AlGa7As4Sb4 (Pm)

AlGa7As4Sb4 was built from Ga2AsSb (R3m; itself made from GaAs by substitution) by replacing 12.5% of the Ga by Al in an ordered pattern.

How was it computed?
VASP relaxed the cell in r2SCAN, with PBE PAW potentials (Al, Ga_d, As, Sb), a 450 eV cutoff, Gaussian smearing of 0.1 eV. That geometry also served for the hybrid HSE03 (VASP). A copy was also relaxed with PBEsol (VASP).

Computing times, on virtual CPUs of a shared Intel Xeon server
Method | k-points | One run
r2SCAN (VASP) | 8×5×3 | not given
r2SCAN (GPAW) | 8×5×3 | 9.6 min on 8 CPUs
PBEsol (VASP) | 8×5×3 | not given
SCAN (VASP) | 8×5×3 | not given
HSE03 (VASP) | 4×3×1 | not given
One run is the wall time to compute the 16-atom cell from scratch, at fixed geometry with those k-points, plus any analysis of its bands, orbitals and charges, which differs between methods.

Where are the atoms?
The crystal is monoclinic (Pm). Its primitive cell in fractional coordinates:
a, b, c = 4.18, 7.234, 13.867 Å; α, β, γ = 100.03°, 90°, 90°
Al 0 0.9947 0.9846
Ga 0.5 0.4955 0.9863
Ga 0 0.7508 0.251
Ga 0.5 0.2497 0.2512
Ga 0.5 0.0055 0.5145
Ga 0 0.5056 0.5143
Ga 0 0.2494 0.7496
Ga 0.5 0.7486 0.7496
As 0.5 0.0641 0.6942
As 0 0.5641 0.6939
As 0 0.31 0.9303
As 0.5 0.8104 0.9305
Sb 0 0.0603 0.1803
Sb 0.5 0.5602 0.181
Sb 0 0.8156 0.4442
Sb 0.5 0.3155 0.4443

Al has 3 As at 2.52 and 1 Sb at 2.67 Å.

What does the calculation predict?
Property | r2SCAN | HSE03 | PBEsol
Band gap (eV) | 0.00 | 0.23 | 0.00
Formation energy (eV/atom) | −0.323 | n/a | −0.196
Volume per atom (Å³) | 25.80 | n/a | 25.64

It has no band gap in r2SCAN.

What is known of its stability?
At 0 K, the machine-learned potential PET-MAD-S 1.6 finds no imaginary vibration in a supercell of 32 atoms. Its r2SCAN energy of mixing from Ga2AsSb and Al2AsSb in the R3m structure is −4 meV/atom.